Relaxed structures: MoWSe4

In MoWSe4, every Mo atom was replaced by Nb or Ta. Each began in the structure of MoWSe4, and the atoms and the lattice relaxed within its symmetry.

TaWSe4 (P-3m1), relaxed in r2SCAN+D3(BJ) (VASP):
{"group": "P-3m1", "cell": {"a": 3.376, "c": 25.963}, "sites": [["Se", "2d", "1/3", "2/3", 0.0613], ["Se", "2d", "1/3", "2/3", 0.1875], ["Se", "2d", "1/3", "2/3", 0.5609], ["Se", "2d", "1/3", "2/3", 0.6906], ["Ta", "2d", "1/3", "2/3", 0.3743], ["W", "2d", "1/3", "2/3", 0.8756]]}
